Computed properties of CdInGaSe4 (P222)

This crystal was built from CdIn2Se4 (P-42m) by replacing 50% of the In by Ga in an ordered pattern.

Structure relaxed by PBEsol in the program VASP. Also run on that structure: the hybrid HSE06@PBE (GPAW). Relaxed separately: the machine-learned potential MACE-MPA-0 and r2SCAN (GPAW).

Computing times, on virtual CPUs of a shared Intel Xeon server
Method | k-points | One run
PBEsol (VASP) | 4×4×4 | not given
r2SCAN (GPAW) | 4×4×4 | 2.7 min on 2 CPUs
HSE06@PBE (GPAW) | 3×3×2 | 47 s on 2 CPUs
MACE-MPA-0 | n/a | under 1 s on 1 CPU
One run is the wall time to compute the 7-atom cell from scratch, at fixed geometry with those k-points, plus any analysis of its bands, orbitals and charges, which differs between methods.

{"space_group": "P222 (No. 16)", "abc_angstrom": [5.474, 5.782, 5.938], "angles": [90, 90, 90], "sites": [["Se", "4u", 0.2927, 0.2618, 0.2425], ["Cd", "1a", 0, 0, 0], ["Ga", "1f", 0.5, 0, 0.5], ["In", "1g", 0, 0.5, 0.5]]}

Cd has 4 Se at 2.63 Å; In has 4 Se at 2.61 Å; Ga has 4 Se at 2.43 Å.

Property | Method and value
Band gap (eV) | PBEsol gives 0.84, HSE06@PBE gives 1.70, r2SCAN gives 1.34
Formation energy (eV/atom) | PBEsol gives −0.550, MACE-MPA-0 gives −0.604, r2SCAN gives −0.732
Volume per atom (Å³) | PBEsol gives 26.85, MACE-MPA-0 gives 29.09, r2SCAN gives 27.63
Bulk modulus (GPa) | PBEsol gives 37, MACE-MPA-0 gives 32
Harmonic-mean electron mass (m_e) | PBEsol gives 0.117, r2SCAN gives 0.154
Harmonic-mean hole mass (m_e) | PBEsol gives 0.25
Shear modulus (GPa) | PBEsol gives 17, MACE-MPA-0 gives 15
Debye temperature from elasticity (K) | PBEsol gives 198, MACE-MPA-0 gives 189

In PBEsol the gap is direct; the valence edge is mainly Se p.

At 0 K, PBEsol finds no imaginary vibration at the zone centre.